Relaxed structures: AsTe2

Films of AsTe2 were cut with (0001), (10-10), (11-20) or (10-11) faces. Each has the bulk's composition, and bare surfaces. The in-plane lattice was held at the bulk's, and all atoms relaxed.

AsTe2 (P-3m1), relaxed in PBEsol (our DFT code):
{"group": "P-3m1", "cell": {"a": 4.132, "c": 5.48}, "sites": [["As", "1a", 0, 0, 0], ["Te", "2d", "1/3", "2/3", 0.3032]]}

The (0001) surface of AsTe2 (P-3m1), 10.9 Å film, relaxed in PBEsol (our DFT code):
6
Lattice="4.1338 0 0 -2.0669 3.58 0 0 0 21.7767" pbc="T T F"
Te 2.067 1.193 6.498
As 0 0 8.105
Te 0 2.387 9.772
Te 2.067 1.193 12.004
As 0 0 13.672
Te 0 2.387 15.279

The (0001) surface of AsTe2 (P-3m1), 10.9 Å film, relaxed in r2SCAN (VASP):
6
Lattice="4.1843 0 0 -2.0921 3.6237 0 0 0 21.7767" pbc="T T F"
Te 2.092 1.208 6.457
As 0 0 8.073
Te 0 2.416 9.746
Te 2.092 1.208 12.03
As 0 0 13.704
Te 0 2.416 15.319

The (10-10) surface of AsTe2 (P-3m1), 14.3 Å film, relaxed in PBEsol (our DFT code):
12
Lattice="4.1338 0 0 0 5.478 0 0 0 26.135" pbc="T T F"
Te 0 2.161 6.609
As 2.067 0.507 7.641
Te 0 4.071 8.752
Te 2.067 1.753 10.041
As 0 0.03 11.313
Te 2.067 3.877 12.39
Te 0 1.601 13.745
As 2.067 5.448 14.822
Te 0 3.725 16.094
Te 2.067 1.406 17.383
As 0 4.971 18.494
Te 2.067 3.317 19.526

The (10-10) surface of AsTe2 (P-3m1), 14.3 Å film, relaxed in r2SCAN (VASP):
12
Lattice="4.1843 0 0 0 5.5313 0 0 0 26.135" pbc="T T F"
Te 0 2.343 6.488
As 2.092 0.605 7.531
Te 0 4.232 8.559
Te 2.092 1.756 9.953
As 0 0.052 11.319
Te 2.092 3.968 12.363
Te 0 1.563 13.772
As 2.092 5.479 14.816
Te 0 3.775 16.182
Te 2.092 1.3 17.576
As 0 4.926 18.604
Te 2.092 3.189 19.647

The (11-20) surface of AsTe2 (P-3m1), 14.5 Å film, relaxed in PBEsol (our DFT code):
21
Lattice="5.478 0 0 0 7.1599 0 0 0 25.4094" pbc="T T F"
Te 3.757 1.113 6.498
Te 1.721 6.047 6.498
As 0 3.58 6.813
As 0 0 8.487
Te 1.609 2.405 8.564
Te 3.869 4.755 8.564
Te 3.872 1.162 10.611
Te 1.606 5.998 10.611
As 0 3.58 10.746
As 0 0 12.705
Te 1.674 2.377 12.705
Te 3.804 4.783 12.705
As 0 3.58 14.664
Te 3.872 1.162 14.798
Te 1.606 5.998 14.798
Te 1.609 2.405 16.846
Te 3.869 4.755 16.846
As 0 0 16.922
As 0 3.58 18.596
Te 3.757 1.113 18.911
Te 1.721 6.047 18.911

The (11-20) surface of AsTe2 (P-3m1), 14.5 Å film, relaxed in r2SCAN (VASP):
21
Lattice="5.5313 0 0 0 7.2473 0 0 0 25.4094" pbc="T T F"
Te 3.783 1.072 6.351
Te 1.748 6.175 6.351
As 0 3.624 6.726
As 0 0 8.392
Te 1.575 2.445 8.471
Te 3.956 4.802 8.471
Te 3.925 1.167 10.574
Te 1.606 6.08 10.574
As 0 3.624 10.732
As 0 0 12.705
Te 1.667 2.415 12.705
Te 3.864 4.832 12.705
As 0 3.624 14.677
Te 3.925 1.167 14.835
Te 1.606 6.08 14.835
Te 1.575 2.445 16.938
Te 3.956 4.802 16.938
As 0 0 17.017
As 0 3.624 18.683
Te 3.783 1.072 19.059
Te 1.748 6.175 19.059

The (10-11) surface of AsTe2 (P-3m1), 15.0 Å film, relaxed in PBEsol (our DFT code):
15
Lattice="4.1338 0 0 -2.0669 6.544 0 0 0 27.1598" pbc="T T F"
Te 0 5.347 6.742
As 2.067 1.349 7.57
Te 2.067 4.373 8.732
Te 0 1.114 9.355
As 0 3.907 10.607
Te 0 6.497 11.614
Te 2.067 3.145 12.588
As 2.067 5.903 13.58
Te 0 2.118 14.572
Te 0 5.31 15.545
As 2.067 1.355 16.552
Te 2.067 4.148 17.805
Te 0 0.89 18.427
As 0 3.913 19.59
Te 0 6.459 20.418
